Relaxed structures: TiCo

Superlattices of TiCo and TaCo were built with (110) interfaces. Each has n planes of Ti and then n of Ta, and n was varied. Each stands free: its atoms and lattice relaxed, so the two kinds of layer share one in-plane lattice. The two pure crystals are given unstrained, in the same structure.

TiCo (Pm-3m), spin-polarized, relaxed in MS-PBEl (VASP):
{"group": "Pm-3m", "cell": {"a": 2.99}, "sites": [["Co", "1b", 0.5, 0.5, 0.5], ["Ti", "1a", 0, 0, 0]]}

TaTiCo2 (P4/mmm), 1 + 1 superlattice, spin-polarized, relaxed in PBEsol (VASP):
{"group": "P4/mmm", "cell": {"a": 4.23, "c": 2.982}, "sites": [["Co", "2e", 0, 0.5, 0.5], ["Ta", "1a", 0, 0, 0], ["Ti", "1c", 0.5, 0.5, 0]]}

TaTiCo2 (P4/mmm), 1 + 1 superlattice, spin-polarized, relaxed in MS-PBEl (VASP) (doubtful):
{"group": "P4/mmm", "cell": {"a": 4.282, "c": 3.028}, "sites": [["Co", "2e", 0, 0.5, 0.5], ["Ta", "1a", 0, 0, 0], ["Ti", "1c", 0.5, 0.5, 0]]}

TaCo (Pm-3m), spin-polarized, not the ground state, relaxed in PBEsol (VASP):
{"group": "Pm-3m", "cell": {"a": 3.037}, "sites": [["Co", "1b", 0.5, 0.5, 0.5], ["Ta", "1a", 0, 0, 0]]}

TaCo (Pm-3m), spin-polarized, not the ground state, relaxed in MS-PBEl (VASP):
{"group": "Pm-3m", "cell": {"a": 3.062}, "sites": [["Co", "1b", 0.5, 0.5, 0.5], ["Ta", "1a", 0, 0, 0]]}
